Relaxed structures: Ba2MgAl7

In Ba2MgAl7, one Mg atom in 4 was replaced by Ag or Pb. All runs used one cell of 40 atoms, in which the atoms and the lattice relaxed.

Ba2MgAl7 (P-4m2), relaxed in SG4 (VASP):
{"group": "P-4m2", "cell": {"a": 4.53, "c": 11.466}, "sites": [["Al", "1b", 0.5, 0.5, 0], ["Al", "1c", 0.5, 0.5, 0.5], ["Al", "1d", 0, 0, 0.5], ["Al", "2g", 0, 0.5, 0.1385], ["Al", "2g", 0, 0.5, 0.3699], ["Ba", "2g", 0, 0.5, 0.7423], ["Mg", "1a", 0, 0, 0]]}

Ba2MgAl7 (P-4m2), relaxed in r2SCAN+SOC (our DFT code):
{"group": "P-4m2", "cell": {"a": 4.591, "c": 11.558}, "sites": [["Al", "1b", 0.5, 0.5, 0], ["Al", "1c", 0.5, 0.5, 0.5], ["Al", "1d", 0, 0, 0.5], ["Al", "2g", 0, 0.5, 0.1374], ["Al", "2g", 0, 0.5, 0.371], ["Ba", "2g", 0, 0.5, 0.7428], ["Mg", "1a", 0, 0, 0]]}

Ba2MgAl7 (P-4m2), relaxed in HSE06 (our DFT code):
{"group": "P-4m2", "cell": {"a": 4.576, "c": 11.552}, "sites": [["Al", "1b", 0.5, 0.5, 0], ["Al", "1c", 0.5, 0.5, 0.5], ["Al", "1d", 0, 0, 0.5], ["Al", "2g", 0, 0.5, 0.1378], ["Al", "2g", 0, 0.5, 0.37], ["Ba", "2g", 0, 0.5, 0.7426], ["Mg", "1a", 0, 0, 0]]}

Ag substituting for Mg in Ba2MgAl7 (P-4m2), 1 in 4, relaxed in r2SCAN (our DFT code):
{"group": "I-4m2", "cell": {"a": 9.156, "c": 23.068}, "sites": [["Ag", "2a", 0, 0, 0], ["Al", "2c", 0, 0.5, 0.25], ["Al", "2d", 0, 0.5, 0.75], ["Al", "4e", 0, 0, 0.2499], ["Al", "8g", 0.2489, 0.2489, 0.5], ["Al", "8h", 0.2496, 0.2504, 0.25], ["Al", "8i", 0, 0.2388, 0.0659], ["Al", "8i", 0, 0.2491, 0.1845], ["Al", "8i", 0, 0.25, 0.6854], ["Al", "8i", 0, 0.2503, 0.5687], ["Ba", "8i", 0, 0.2504, 0.8719], ["Ba", "8i", 0, 0.2512, 0.372], ["Mg", "2b", 0, 0, 0.5], ["Mg", "4f", 0, 0.5, 0.0009]]}

Ag substituting for Mg in Ba2MgAl7 (P-4m2), 1 in 4, relaxed in PBEsol (our DFT code):
{"group": "I-4m2", "cell": {"a": 9.047, "c": 22.887}, "sites": [["Ag", "2a", 0, 0, 0], ["Al", "2c", 0, 0.5, 0.25], ["Al", "2d", 0, 0.5, 0.75], ["Al", "4e", 0, 0, 0.2499], ["Al", "8g", 0.2494, 0.2494, 0.5], ["Al", "8h", 0.2493, 0.2507, 0.25], ["Al", "8i", 0, 0.2373, 0.0665], ["Al", "8i", 0, 0.2493, 0.1838], ["Al", "8i", 0, 0.2499, 0.6849], ["Al", "8i", 0, 0.2509, 0.5691], ["Ba", "8i", 0, 0.2507, 0.8715], ["Ba", "8i", 0, 0.2511, 0.3719], ["Mg", "2b", 0, 0, 0.5], ["Mg", "4f", 0, 0.5, 0.0016]]}

Ag substituting for Mg in Ba2MgAl7 (P-4m2), 1 in 4, relaxed in SG4 (VASP):
{"group": "I-4m2", "cell": {"a": 9.03, "c": 22.88}, "sites": [["Ag", "2a", 0, 0, 0], ["Al", "2c", 0, 0.5, 0.25], ["Al", "2d", 0, 0.5, 0.75], ["Al", "4e", 0, 0, 0.2499], ["Al", "8g", 0.2497, 0.2497, 0.5], ["Al", "8h", 0.2494, 0.2506, 0.25], ["Al", "8i", 0, 0.2375, 0.0667], ["Al", "8i", 0, 0.2494, 0.1837], ["Al", "8i", 0, 0.2499, 0.6848], ["Al", "8i", 0, 0.2509, 0.5691], ["Ba", "8i", 0, 0.2507, 0.8714], ["Ba", "8i", 0, 0.2511, 0.3719], ["Mg", "2b", 0, 0, 0.5], ["Mg", "4f", 0, 0.5, 0.0017]]}

Ag substituting for Mg in Ba2MgAl7 (P-4m2), 1 in 4, relaxed in r2SCAN+SOC (our DFT code):
{"group": "I-4m2", "cell": {"a": 9.156, "c": 23.058}, "sites": [["Ag", "2a", 0, 0, 0], ["Al", "2c", 0, 0.5, 0.25], ["Al", "2d", 0, 0.5, 0.75], ["Al", "4e", 0, 0, 0.2499], ["Al", "8g", 0.2489, 0.2489, 0.5], ["Al", "8h", 0.2495, 0.2505, 0.25], ["Al", "8i", 0, 0.2388, 0.0659], ["Al", "8i", 0, 0.2491, 0.1845], ["Al", "8i", 0, 0.25, 0.6855], ["Al", "8i", 0, 0.2503, 0.5687], ["Ba", "8i", 0, 0.2505, 0.8719], ["Ba", "8i", 0, 0.2512, 0.372], ["Mg", "2b", 0, 0, 0.5], ["Mg", "4f", 0, 0.5, 0.0009]]}

Ag substituting for Mg in Ba2MgAl7 (P-4m2), 1 in 4, relaxed in HSE06 (our DFT code):
{"group": "I-4m2", "cell": {"a": 9.123, "c": 23.077}, "sites": [["Ag", "2a", 0, 0, 0], ["Al", "2c", 0, 0.5, 0.25], ["Al", "2d", 0, 0.5, 0.75], ["Al", "4e", 0, 0, 0.25], ["Al", "8g", 0.2493, 0.2493, 0.5], ["Al", "8h", 0.2496, 0.2504, 0.25], ["Al", "8i", 0, 0.2393, 0.0665], ["Al", "8i", 0, 0.2492, 0.1842], ["Al", "8i", 0, 0.25, 0.685], ["Al", "8i", 0, 0.2505, 0.5689], ["Ba", "8i", 0, 0.2505, 0.8716], ["Ba", "8i", 0, 0.2511, 0.3717], ["Mg", "2b", 0, 0, 0.5], ["Mg", "4f", 0, 0.5, 0.0011]]}

Pb substituting for Mg in Ba2MgAl7 (P-4m2), 1 in 4, relaxed in r2SCAN (our DFT code):
{"group": "I-4m2", "cell": {"a": 9.238, "c": 22.971}, "sites": [["Al", "2c", 0, 0.5, 0.25], ["Al", "2d", 0, 0.5, 0.75], ["Al", "4e", 0, 0, 0.2496], ["Al", "8g", 0.2421, 0.2421, 0.5], ["Al", "8h", 0.2495, 0.2505, 0.75], ["Al", "8i", 0, 0.2477, 0.5699], ["Al", "8i", 0, 0.2489, 0.1858], ["Al", "8i", 0, 0.2503, 0.6862], ["Al", "8i", 0, 0.2584, 0.0679], ["Ba", "8i", 0, 0.2488, 0.8722], ["Ba", "8i", 0, 0.2498, 0.3712], ["Mg", "2b", 0, 0, 0.5], ["Mg", "4f", 0, 0.5, 0.5027], ["Pb", "2a", 0, 0, 0]]}

Pb substituting for Mg in Ba2MgAl7 (P-4m2), 1 in 4, relaxed in PBEsol (our DFT code):
{"group": "I-4m2", "cell": {"a": 9.124, "c": 22.817}, "sites": [["Al", "2c", 0, 0.5, 0.25], ["Al", "2d", 0, 0.5, 0.75], ["Al", "4e", 0, 0, 0.2497], ["Al", "8g", 0.2428, 0.2428, 0.5], ["Al", "8h", 0.2498, 0.2502, 0.75], ["Al", "8i", 0, 0.2476, 0.5704], ["Al", "8i", 0, 0.249, 0.1852], ["Al", "8i", 0, 0.2502, 0.6858], ["Al", "8i", 0, 0.2592, 0.0684], ["Ba", "8i", 0, 0.2487, 0.8719], ["Ba", "8i", 0, 0.2498, 0.3712], ["Mg", "2b", 0, 0, 0.5], ["Mg", "4f", 0, 0.5, 0.5031], ["Pb", "2a", 0, 0, 0]]}

Pb substituting for Mg in Ba2MgAl7 (P-4m2), 1 in 4, relaxed in SG4 (VASP):
{"group": "I-4m2", "cell": {"a": 9.109, "c": 22.8}, "sites": [["Al", "2c", 0, 0.5, 0.25], ["Al", "2d", 0, 0.5, 0.75], ["Al", "4e", 0, 0, 0.2497], ["Al", "8g", 0.2431, 0.2431, 0.5], ["Al", "8h", 0.2498, 0.2502, 0.75], ["Al", "8i", 0, 0.2476, 0.5705], ["Al", "8i", 0, 0.249, 0.1852], ["Al", "8i", 0, 0.2503, 0.6857], ["Al", "8i", 0, 0.2592, 0.0685], ["Ba", "8i", 0, 0.2486, 0.8719], ["Ba", "8i", 0, 0.2498, 0.3712], ["Mg", "2b", 0, 0, 0.5], ["Mg", "4f", 0, 0.5, 0.5031], ["Pb", "2a", 0, 0, 0]]}

Pb substituting for Mg in Ba2MgAl7 (P-4m2), 1 in 4, relaxed in r2SCAN+SOC (our DFT code):
{"group": "I-4m2", "cell": {"a": 9.237, "c": 22.959}, "sites": [["Al", "2c", 0, 0.5, 0.25], ["Al", "2d", 0, 0.5, 0.75], ["Al", "4e", 0, 0, 0.2496], ["Al", "8g", 0.2417, 0.2417, 0.5], ["Al", "8h", 0.2495, 0.2505, 0.75], ["Al", "8i", 0, 0.2476, 0.57], ["Al", "8i", 0, 0.2488, 0.1857], ["Al", "8i", 0, 0.2503, 0.6862], ["Al", "8i", 0, 0.258, 0.0677], ["Ba", "8i", 0, 0.2487, 0.8723], ["Ba", "8i", 0, 0.2499, 0.3713], ["Mg", "2b", 0, 0, 0.5], ["Mg", "4f", 0, 0.5, 0.5028], ["Pb", "2a", 0, 0, 0]]}

Pb substituting for Mg in Ba2MgAl7 (P-4m2), 1 in 4, relaxed in HSE06 (our DFT code):
{"group": "I-4m2", "cell": {"a": 9.21, "c": 22.946}, "sites": [["Al", "2c", 0, 0.5, 0.25], ["Al", "2d", 0, 0.5, 0.75], ["Al", "4e", 0, 0, 0.2497], ["Al", "8g", 0.2423, 0.2423, 0.5], ["Al", "8h", 0.2495, 0.2505, 0.75], ["Al", "8i", 0, 0.2475, 0.5702], ["Al", "8i", 0, 0.2488, 0.1854], ["Al", "8i", 0, 0.2502, 0.6858], ["Al", "8i", 0, 0.2587, 0.0681], ["Ba", "8i", 0, 0.2487, 0.8719], ["Ba", "8i", 0, 0.2498, 0.3712], ["Mg", "2b", 0, 0, 0.5], ["Mg", "4f", 0, 0.5, 0.5029], ["Pb", "2a", 0, 0, 0]]}
